Relaxed structures: La2MoSbSe2

Hydrostatic pressure was applied to La2MoSbSe2. The atoms and the lattice relaxed at each pressure.

La2MoSbSe2 (P-4m2), at 1 GPa, relaxed in PBE (Quantum ESPRESSO):
{"group": "P-4m2", "cell": {"a": 4.048, "c": 9.598}, "sites": [["La", "2g", 0, 0.5, 0.7093], ["Mo", "1b", 0.5, 0.5, 0], ["Sb", "1a", 0, 0, 0], ["Se", "2g", 0, 0.5, 0.3787]]}

La2MoSbSe2 (P-4m2), at 2 GPa, relaxed in PBE (Quantum ESPRESSO):
{"group": "P-4m2", "cell": {"a": 4.035, "c": 9.533}, "sites": [["La", "2g", 0, 0.5, 0.7094], ["Mo", "1b", 0.5, 0.5, 0], ["Sb", "1a", 0, 0, 0], ["Se", "2g", 0, 0.5, 0.3788]]}

La2MoSbSe2 (P-4m2), at 3 GPa, relaxed in PBE (Quantum ESPRESSO):
{"group": "P-4m2", "cell": {"a": 4.022, "c": 9.472}, "sites": [["La", "2g", 0, 0.5, 0.7094], ["Mo", "1b", 0.5, 0.5, 0], ["Sb", "1a", 0, 0, 0], ["Se", "2g", 0, 0.5, 0.3788]]}
